Relaxed structures: MgAl2C2

Biaxial strain was applied to MgAl2C2 in the (11-20) plane. Positive strain is tensile. The atoms and the rest of the lattice relaxed, so that the only stress is the imposed one.

MgAl2C2 (P-3m1), -2.4% biaxial strain in the (11-20) plane, relaxed in PBEsol (Quantum ESPRESSO):
{"group": "C2/m", "cell": {"a": 5.705, "b": 3.411, "c": 5.633, "beta": 90.0}, "sites": [["Al", "4i", 0.1676, 0.5, 0.6508], ["C", "4i", 0.1701, 0.5, 0.2666], ["Mg", "2a", 0, 0, 0]]}

MgAl2C2 (P-3m1), -2.4% biaxial strain in the (11-20) plane, other dimensions held, relaxed in PBEsol (Quantum ESPRESSO):
{"group": "C2/m", "cell": {"a": 5.705, "b": 3.375, "c": 5.633, "beta": 90.0}, "sites": [["Al", "4i", 0.1674, 0.5, 0.6509], ["C", "4i", 0.169, 0.5, 0.2659], ["Mg", "2a", 0, 0, 0]]}
